Relaxed structures: FeCo2Pt3

In FeCo2Pt3, every Co atom was replaced by Mn or Rh. Each began in the structure of FeCo2Pt3, and the atoms and the lattice relaxed within its symmetry.

FeCo2Pt3 (Cm), spin-polarized, unstable to distortion according to a learned potential, relaxed in HSE06:
{"group": "Cm", "cell": {"a": 4.779, "b": 2.733, "c": 12.862, "beta": 90.74}, "sites": [["Co", "2a", 0.1629, 0.5, 0.3281], ["Co", "2a", 0.4998, 0.5, 0.9914], ["Fe", "2a", 0.1734, 0.5, 0.8449], ["Pt", "2a", 0.0001, 0, 0.4914], ["Pt", "2a", 0.3252, 0, 0.1622], ["Pt", "2a", 0.3386, 0, 0.682]]}

FeMn2Pt3 (started in P3m1), spin-polarized, not the ground state, relaxed in HSE06:
{"group": "Cm", "cell": {"a": 4.872, "b": 2.812, "c": 13.183, "beta": 90.04}, "sites": [["Fe", "2a", 0.1668, 0.5, 0.8343], ["Mn", "2a", 0.0002, 0, 0.9981], ["Mn", "2a", 0.1665, 0.5, 0.3324], ["Pt", "2a", 0.3332, 0, 0.166], ["Pt", "2a", 0.3334, 0, 0.6762], ["Pt", "2a", 0.4999, 0.5, 0.4931]]}

FeRh2Pt3 (Cm), held on the lattice of FeCo2Pt3, spin-polarized, relaxed in PBEsol:
{"group": "Cm", "cell": {"a": 4.654, "b": 2.679, "c": 12.738, "beta": 90.5}, "sites": [["Fe", "2a", 0.1661, 0.5, 0.8373], ["Pt", "2a", 0.001, 0, 0.5007], ["Pt", "2a", 0.3323, 0, 0.6798], ["Pt", "2a", 0.3333, 0, 0.1618], ["Rh", "2a", 0.1674, 0.5, 0.331], ["Rh", "2a", 0.4998, 0.5, 0.9894]]}
